Relaxed structures: Ta2O5

Biaxial strain was applied to Ta2O5 in the (100) plane. Positive strain is tensile. The atoms and the rest of the lattice relaxed, so that the only stress is the imposed one.

Ta2O5 (Pmm2), +1% biaxial strain in the (100) plane, relaxed in PBE (VASP):
{"group": "Pmm2", "cell": {"a": 3.859, "b": 7.49, "c": 6.293}, "sites": [["O", "1a", 0, 0, 0.1196], ["O", "1b", 0, 0.5, 0.8694], ["O", "1c", 0.5, 0, 0.4356], ["O", "1d", 0.5, 0.5, 0.563], ["O", "2g", 0, 0.1734, 0.7024], ["O", "2g", 0, 0.3057, 0.3257], ["O", "2h", 0.5, 0.2658, 0.0186], ["Ta", "1a", 0, 0, 0.4694], ["Ta", "1b", 0, 0.5, 0.526], ["Ta", "2g", 0, 0.2507, 0.9989]]}

Ta2O5 (Pmm2), +2% biaxial strain in the (100) plane, relaxed in PBE (VASP):
{"group": "Pmm2", "cell": {"a": 3.853, "b": 7.565, "c": 6.356}, "sites": [["O", "1a", 0, 0, 0.1187], ["O", "1b", 0, 0.5, 0.8723], ["O", "1c", 0.5, 0, 0.4368], ["O", "1d", 0.5, 0.5, 0.5641], ["O", "2g", 0, 0.1735, 0.7021], ["O", "2g", 0, 0.31, 0.3223], ["O", "2h", 0.5, 0.2634, 0.0173], ["Ta", "1a", 0, 0, 0.4767], ["Ta", "1b", 0, 0.5, 0.5224], ["Ta", "2g", 0, 0.2505, 0.9999]]}

Ta2O5 (Pmm2), +3% biaxial strain in the (100) plane, relaxed in PBE (VASP):
{"group": "Pmm2", "cell": {"a": 3.845, "b": 7.639, "c": 6.418}, "sites": [["O", "1a", 0, 0, 0.1398], ["O", "1b", 0, 0.5, 0.9042], ["O", "1c", 0.5, 0, 0.4479], ["O", "1d", 0.5, 0.5, 0.5731], ["O", "2g", 0, 0.1856, 0.6917], ["O", "2g", 0, 0.3254, 0.3082], ["O", "2h", 0.5, 0.2346, 0.9937], ["Ta", "1a", 0, 0, 0.4905], ["Ta", "1b", 0, 0.5, 0.5198], ["Ta", "2g", 0, 0.2484, 0.0058]]}

Ta2O5 (Pmm2), +3% biaxial strain in the (100) plane, other dimensions held, relaxed in PBE (VASP):
{"group": "Pmm2", "cell": {"a": 3.866, "b": 7.639, "c": 6.418}, "sites": [["O", "1a", 0, 0, 0.1361], ["O", "1b", 0, 0.5, 0.8984], ["O", "1c", 0.5, 0, 0.4481], ["O", "1d", 0.5, 0.5, 0.5696], ["O", "2g", 0, 0.1832, 0.6937], ["O", "2g", 0, 0.3239, 0.3097], ["O", "2h", 0.5, 0.2399, 0.9982], ["Ta", "1a", 0, 0, 0.4891], ["Ta", "1b", 0, 0.5, 0.5198], ["Ta", "2g", 0, 0.2488, 0.0049]]}
